Relaxed structures: MgV4O10

In MgV4O10, one V atom in 8 (4-fold site) was replaced by Mo or W. All runs used one cell of 30 atoms, in which the atoms and the lattice relaxed.

MgV4O10 (P-1), spin-polarized, relaxed in r2SCAN:
{"group": "P-1", "cell": {"a": 4.943, "b": 5.26, "c": 7.758, "alpha": 101.78, "beta": 108.25, "gamma": 99.95}, "sites": [["Mg", "1a", 0, 0, 0], ["O", "2i", 0.0566, 0.7484, 0.7788], ["O", "2i", 0.1466, 0.355, 0.9537], ["O", "2i", 0.1855, 0.7733, 0.4489], ["O", "2i", 0.3882, 0.9406, 0.1876], ["O", "2i", 0.478, 0.5131, 0.6948], ["V", "2i", 0.1552, 0.597, 0.2075], ["V", "2i", 0.3325, 0.7756, 0.6812]]}

MgV4O10 (P-1), spin-polarized, relaxed in r2SCAN0:
{"group": "P-1", "cell": {"a": 4.911, "b": 5.24, "c": 7.704, "alpha": 101.77, "beta": 108.13, "gamma": 99.96}, "sites": [["Mg", "1a", 0, 0, 0], ["O", "2i", 0.0582, 0.7475, 0.7787], ["O", "2i", 0.1441, 0.3534, 0.952], ["O", "2i", 0.1887, 0.7733, 0.451], ["O", "2i", 0.3897, 0.9412, 0.1881], ["O", "2i", 0.4779, 0.5171, 0.6958], ["V", "2i", 0.1541, 0.5959, 0.2067], ["V", "2i", 0.3336, 0.7767, 0.6817]]}

Mo substituting for V (4-fold site) in MgV4O10 (P-1), 1 in 8, spin-polarized, relaxed in r2SCAN:
30
Lattice="-4.0715 -5.2069 0.0194 2.6139 -2.0635 7.0952 -5.937 5.1934 0.024" pbc="T T T"
Mg -4.93 0.001 0.066
Mg -0.065 -0.015 0.068
O -5.462 -1.916 0.233
O -6.461 3.248 0.373
O -3.428 -0.693 1.349
V -4.287 -2.559 1.426
O -8.485 -0.697 1.374
V -5.279 2.664 1.492
O -6.068 0.848 1.595
O -1.069 0.875 1.591
O -2.635 -3.296 2.219
O -3.586 1.901 2.173
V -7.647 0.504 2.3
V -2.647 0.523 2.274
O -4.969 -2.055 3.178
O 0.102 -2.118 3.204
O -7.479 0.037 3.943
O -2.484 0.094 3.939
Mo -4.78 -2.605 4.84
V 0.258 -2.576 4.847
O -3.843 -4.059 4.857
O -4.769 1.214 4.973
O -1.326 -2.926 5.528
O -6.402 -2.9 5.591
V -2.056 -4.762 5.686
V -3.093 0.466 5.67
O -3.915 -1.387 5.811
O 1.081 -1.379 5.779
O -0.899 -5.398 6.779
O -1.905 -0.12 6.805

Mo substituting for V (4-fold site) in MgV4O10 (P-1), 1 in 8, spin-polarized, relaxed in PBEsol:
30
Lattice="-4.0514 -5.1641 0.0216 2.6564 -2.0929 7.0647 -6.0011 5.2235 -0.0008" pbc="T T T"
Mg -4.939 0.043 0.054
Mg -0.063 -0.012 0.066
O -5.473 -1.898 0.239
O -6.51 3.273 0.32
O -3.432 -0.705 1.341
V -4.242 -2.514 1.378
O -8.521 -0.665 1.367
V -5.293 2.684 1.45
O -6.105 0.885 1.553
O -1.076 0.902 1.573
O -3.622 1.898 2.127
O -2.642 -3.285 2.188
V -2.653 0.546 2.259
V -7.684 0.561 2.264
O -4.938 -2.06 3.12
O 0.138 -2.169 3.167
O -7.512 0.128 3.926
O -2.494 0.149 3.937
Mo -4.771 -2.59 4.8
V 0.289 -2.597 4.828
O -3.81 -4.033 4.866
O -4.776 1.238 4.95
O -1.298 -2.924 5.514
O -6.397 -2.851 5.556
V -2.064 -4.748 5.657
O 1.115 -1.372 5.737
V -3.131 0.48 5.651
O -3.906 -1.347 5.754
O -0.86 -5.364 6.786
O -1.901 -0.092 6.781

Mo substituting for V (4-fold site) in MgV4O10 (P-1), 1 in 8, spin-polarized, relaxed in r2SCAN0:
30
Lattice="-4.0553 -5.1957 0.0151 2.6047 -2.0542 7.0685 -5.8983 5.1703 0.0175" pbc="T T T"
Mg -4.921 -0.026 0.068
Mg -0.069 -0.025 0.078
O -5.444 -1.905 0.162
O -6.394 3.215 0.378
O -3.411 -0.667 1.339
V -4.246 -2.572 1.424
O -8.439 -0.697 1.37
V -5.245 2.648 1.506
O -6.022 0.848 1.591
O -1.082 0.834 1.595
O -3.552 1.896 2.126
O -2.577 -3.303 2.234
V -7.592 0.483 2.292
V -2.639 0.52 2.251
O 0.119 -2.112 3.213
O -4.988 -2.026 3.196
O -7.437 0.023 3.902
O -2.499 0.1 3.908
O -3.835 -4.01 4.779
Mo -4.762 -2.583 4.815
V 0.268 -2.563 4.841
O -4.724 1.228 4.976
O -1.294 -2.919 5.495
O -6.357 -2.92 5.57
V -2.048 -4.74 5.691
V -3.051 0.445 5.652
O -3.897 -1.38 5.78
O 1.059 -1.372 5.76
O -0.897 -5.41 6.718
O -1.886 -0.136 6.719

W substituting for V (4-fold site) in MgV4O10 (P-1), 1 in 8, spin-polarized, relaxed in r2SCAN:
30
Lattice="-4.0774 -5.2133 0.0196 2.6141 -2.0635 7.1007 -5.9408 5.1959 0.026" pbc="T T T"
Mg -4.92 0.002 0.07
Mg -0.075 -0.014 0.072
O -5.462 -1.917 0.237
O -6.469 3.251 0.377
V -4.288 -2.562 1.416
O -8.494 -0.701 1.377
O -3.427 -0.696 1.354
V -5.286 2.662 1.494
O -6.077 0.844 1.595
O -1.072 0.882 1.593
O -2.642 -3.305 2.217
O -3.591 1.899 2.178
V -7.654 0.498 2.301
V -2.648 0.525 2.28
O -4.983 -2.053 3.175
O 0.102 -2.123 3.207
O -7.483 0.031 3.944
O -2.481 0.107 3.947
W -4.792 -2.609 4.844
V 0.256 -2.579 4.85
O -3.845 -4.072 4.865
O -4.775 1.212 4.98
O -1.328 -2.93 5.532
O -6.411 -2.893 5.604
V -2.063 -4.766 5.682
V -3.105 0.467 5.682
O -3.916 -1.395 5.817
O 1.078 -1.383 5.782
O -0.908 -5.406 6.783
O -1.91 -0.119 6.819

W substituting for V (4-fold site) in MgV4O10 (P-1), 1 in 8, spin-polarized, relaxed in PBEsol:
30
Lattice="-4.0562 -5.1671 0.0232 2.6589 -2.0958 7.0696 -6.0094 5.2277 -0.0007" pbc="T T T"
Mg -4.937 0.045 0.062
Mg -0.071 -0.014 0.076
O -5.476 -1.896 0.23
O -6.522 3.276 0.324
O -3.432 -0.708 1.346
V -4.233 -2.517 1.361
O -8.536 -0.664 1.373
V -5.303 2.683 1.454
O -6.117 0.884 1.554
O -1.08 0.913 1.573
O -3.632 1.898 2.124
O -2.646 -3.288 2.195
V -7.695 0.561 2.269
V -2.655 0.551 2.26
O -4.958 -2.05 3.117
O 0.139 -2.175 3.174
O -7.52 0.128 3.932
O -2.493 0.169 3.942
W -4.784 -2.596 4.798
V 0.29 -2.601 4.835
O -3.821 -4.054 4.856
O -4.784 1.234 4.957
O -1.297 -2.928 5.521
O -6.409 -2.839 5.569
V -2.066 -4.754 5.664
O 1.12 -1.378 5.744
V -3.142 0.485 5.66
O -3.904 -1.364 5.756
O -0.856 -5.375 6.79
O -1.91 -0.09 6.785

W substituting for V (4-fold site) in MgV4O10 (P-1), 1 in 8, spin-polarized, relaxed in r2SCAN0:
30
Lattice="-4.0639 -5.2018 0.0166 2.6008 -2.0512 7.0715 -5.9007 5.1686 0.0233" pbc="T T T"
Mg -4.917 -0.027 0.076
Mg -0.076 -0.024 0.083
O -5.449 -1.903 0.163
O -6.401 3.212 0.385
O -3.412 -0.668 1.347
V -4.252 -2.575 1.423
O -8.451 -0.705 1.379
V -5.253 2.645 1.515
O -6.03 0.845 1.594
O -1.088 0.837 1.597
O -3.56 1.895 2.13
O -2.584 -3.312 2.233
V -7.6 0.474 2.298
V -2.642 0.522 2.257
O 0.113 -2.114 3.216
O -5.001 -2.032 3.186
O -7.439 0.016 3.907
O -2.498 0.114 3.918
O -3.833 -4.033 4.788
W -4.776 -2.591 4.822
V 0.262 -2.564 4.844
O -4.733 1.224 4.985
O -1.3 -2.919 5.5
O -6.375 -2.921 5.586
V -2.065 -4.739 5.689
V -3.062 0.446 5.664
O -3.9 -1.379 5.785
O 1.053 -1.375 5.763
O -0.916 -5.415 6.718
O -1.894 -0.133 6.729
